Computed properties of SnGe3CSi7 (Cm)

SnGe3CSi7 was derived from SnGe4Si7 (Cm; itself made from Si by substitution) by replacing 25% of the Ge by C in an ordered pattern.

The geometry is from PBEsol (VASP, 520 eV cutoff) under symmetry constraints. Values from the machine-learned potential PET-OMat-S follow a separate relaxation.

Computing times, on virtual CPUs of a shared Intel Xeon server
Method | k-points | One run
PBEsol (VASP) | 8×8×3 | 4.1 min on 2 CPUs
r2SCAN (VASP) | 8×8×3 | 6.4 min on 4 CPUs
PET-OMat-S | n/a | under 1 s on 1 CPU
One run is the wall time to compute the 12-atom cell from scratch, at fixed geometry with those k-points, plus any analysis of its bands, orbitals and charges, which differs between methods.

The formation energy's elemental references include diamond-cubic C. The density of states is a broadened average over interpolated bands, and can be 20% or more from the value at the Fermi level itself.

data_SnGe3CSi7
_symmetry_space_group_name_H-M 'Cm'
_symmetry_Int_Tables_number 8
_cell_length_a 14.175
_cell_length_b 3.787
_cell_length_c 9.173
_cell_angle_alpha 90
_cell_angle_beta 106.55
_cell_angle_gamma 90
loop_
_atom_site_label
_atom_site_fract_x
_atom_site_fract_y
_atom_site_fract_z
Si1 0.4608 0 0.8679
Si2 0.0931 0 0.5473
Si3 0.7752 0 0.5116
Si4 0.4112 0 0.2666
Si5 0.9212 0 0.4157
Si6 0.1409 0 0.2376
Si7 0.75 0 0.942
C1 0.2015 0 0.4545
Ge1 0.5385 0 0.1447
Ge2 0.2556 0 0.0932
Ge3 0.8582 0 0.7874
Sn1 0.5937 0 0.7313

Formation energy (eV/atom): PBEsol gives 0.214, PET-OMat-S gives 0.224
Volume per atom (Å³): PBEsol gives 19.67, PET-OMat-S gives 20.30
Bulk modulus (GPa): PET-OMat-S gives 78
Density of states within 0.4 eV of E_F (states/eV per atom): PBEsol gives 0.13

It has no band gap in PBEsol.

At 0 K, PET-OMat-S finds no imaginary vibration in a supercell of 24 atoms. In PBEsol it is unstable against its elements.